Relaxed structures: WMo3O12

Biaxial strain was applied to WMo3O12 in the (001) plane. Positive strain is tensile. Indices refer to the conventional cell of the ordered crystal (Pm). The atoms and the rest of the lattice relaxed, so that the only stress is the imposed one.

WMo3O12 (Pm), +0.5% biaxial strain in the (001) plane, relaxed in rVV10:
{"group": "Pm", "cell": {"a": 3.926, "b": 3.75, "c": 14.048, "beta": 90.06}, "sites": [["Mo", "1a", 0.928, 0, 0.1044], ["Mo", "1b", 0.0715, 0.5, 0.895], ["Mo", "1b", 0.4299, 0.5, 0.3941], ["O", "1a", 0.0208, 0, 0.5883], ["O", "1a", 0.4811, 0, 0.0881], ["O", "1a", 0.5011, 0, 0.4329], ["O", "1a", 0.5324, 0, 0.7266], ["O", "1a", 0.9686, 0, 0.2244], ["O", "1a", 0.9999, 0, 0.9333], ["O", "1b", 0.0326, 0.5, 0.7752], ["O", "1b", 0.4682, 0.5, 0.2744], ["O", "1b", 0.5029, 0.5, 0.5677], ["O", "1b", 0.5185, 0.5, 0.9121], ["O", "1b", 0.983, 0.5, 0.411], ["O", "1b", 0.9997, 0.5, 0.0674], ["W", "1a", 0.5617, 0, 0.6051]]}

WMo3O12 (Pm), +1% biaxial strain in the (001) plane, relaxed in rVV10:
{"group": "Pm", "cell": {"a": 3.946, "b": 3.768, "c": 13.944, "beta": 90.08}, "sites": [["Mo", "1a", 0.9256, 0, 0.104], ["Mo", "1b", 0.0741, 0.5, 0.8953], ["Mo", "1b", 0.427, 0.5, 0.3944], ["O", "1a", 0.0018, 0, 0.9333], ["O", "1a", 0.0209, 0, 0.5884], ["O", "1a", 0.4813, 0, 0.0883], ["O", "1a", 0.4991, 0, 0.4329], ["O", "1a", 0.5329, 0, 0.7271], ["O", "1a", 0.969, 0, 0.2249], ["O", "1b", 0.0323, 0.5, 0.7747], ["O", "1b", 0.4678, 0.5, 0.2739], ["O", "1b", 0.5044, 0.5, 0.5678], ["O", "1b", 0.5184, 0.5, 0.9119], ["O", "1b", 0.9827, 0.5, 0.4108], ["O", "1b", 0.9979, 0.5, 0.0674], ["W", "1a", 0.5648, 0, 0.6047]]}

WMo3O12 (Pm), +1.5% biaxial strain in the (001) plane, relaxed in rVV10:
{"group": "Pm", "cell": {"a": 3.965, "b": 3.787, "c": 13.847, "beta": 90.04}, "sites": [["Mo", "1a", 0.9229, 0, 0.1036], ["Mo", "1b", 0.077, 0.5, 0.8957], ["Mo", "1b", 0.4244, 0.5, 0.3948], ["O", "1a", 0.004, 0, 0.9333], ["O", "1a", 0.0206, 0, 0.5885], ["O", "1a", 0.4812, 0, 0.0885], ["O", "1a", 0.4971, 0, 0.4329], ["O", "1a", 0.5325, 0, 0.7276], ["O", "1a", 0.9688, 0, 0.2253], ["O", "1b", 0.0327, 0.5, 0.7743], ["O", "1b", 0.4682, 0.5, 0.2735], ["O", "1b", 0.5059, 0.5, 0.5679], ["O", "1b", 0.5186, 0.5, 0.9117], ["O", "1b", 0.9828, 0.5, 0.4106], ["O", "1b", 0.9958, 0.5, 0.0674], ["W", "1a", 0.5676, 0, 0.6044]]}

WMo3O12 (Pm), +1.5% biaxial strain in the (001) plane, other dimensions held, relaxed in rVV10:
{"group": "Pm", "cell": {"a": 3.965, "b": 3.787, "c": 14.153, "beta": 90.08}, "sites": [["Mo", "1a", 0.9243, 0, 0.1021], ["Mo", "1b", 0.0756, 0.5, 0.8972], ["Mo", "1b", 0.4256, 0.5, 0.3964], ["O", "1a", 0.0034, 0, 0.9342], ["O", "1a", 0.0197, 0, 0.5873], ["O", "1a", 0.4823, 0, 0.0872], ["O", "1a", 0.4976, 0, 0.434], ["O", "1a", 0.5321, 0, 0.7234], ["O", "1a", 0.9696, 0, 0.2211], ["O", "1b", 0.0319, 0.5, 0.7784], ["O", "1b", 0.4686, 0.5, 0.2777], ["O", "1b", 0.5053, 0.5, 0.5669], ["O", "1b", 0.5177, 0.5, 0.9129], ["O", "1b", 0.9836, 0.5, 0.4119], ["O", "1b", 0.9965, 0.5, 0.0663], ["W", "1a", 0.5662, 0, 0.6029]]}
